Crystal record: Ti5Pd3Si8 (Pm)

The starting structure is that of TiSi (Pnma), with 3/8 of the Ti replaced by Pd in one ordered arrangement.

PBEsol: plane-wave DFT (VASP), gave the structure
MACE-MPA-0: machine-learned potential, relaxed for itself

Computing times, on virtual CPUs of a shared server
Method | k-points | One run
PBEsol (VASP) | 5×8×3 | not given
r2SCAN (Quantum ESPRESSO) | 5×8×3 | 11 min on 16 CPUs
PBE0 (VASP) | 3×5×2 | not given
MACE-MPA-0 | n/a | under 1 s on 1 CPU
One run is the wall time to compute the 16-atom cell from scratch, at fixed geometry with those k-points, plus any analysis of its bands, orbitals and charges, which differs between methods.

Property | Method and value
Formation energy (eV/atom) | PBEsol gives −0.640, MACE-MPA-0 gives −0.538
Volume per atom (Å³) | PBEsol gives 14.42, MACE-MPA-0 gives 14.73
Bulk modulus (GPa) | MACE-MPA-0 gives 127

It has no band gap in PBEsol.

At 0 K, MACE-MPA-0 finds no imaginary vibration in a supercell of 64 atoms.

The crystal is monoclinic (Pm). Its primitive cell in extended XYZ format, in Å:
16
Lattice="6.3287 0 0.2295 0 -3.7222 0 -0.3448 0 -9.8099" pbc="T T T"
Si 3.191 0 -5.55
Si 2.642 -1.861 -9.122
Si 5.897 -1.861 -7.823
Si 0.047 0 -6.623
Si 3.613 0 -0.728
Si 2.575 -1.861 -4.126
Si 5.711 -1.861 -2.796
Si 0.204 0 -1.602
Ti 4.057 0 -7.888
Ti 1.862 -1.861 -6.634
Ti 4.99 -1.861 -5.361
Ti 1.929 -1.861 -1.724
Ti 0.73 0 -4.21
Pd 0.982 0 -9.031
Pd 4.052 0 -3.158
Pd 5.39 -1.861 -0.266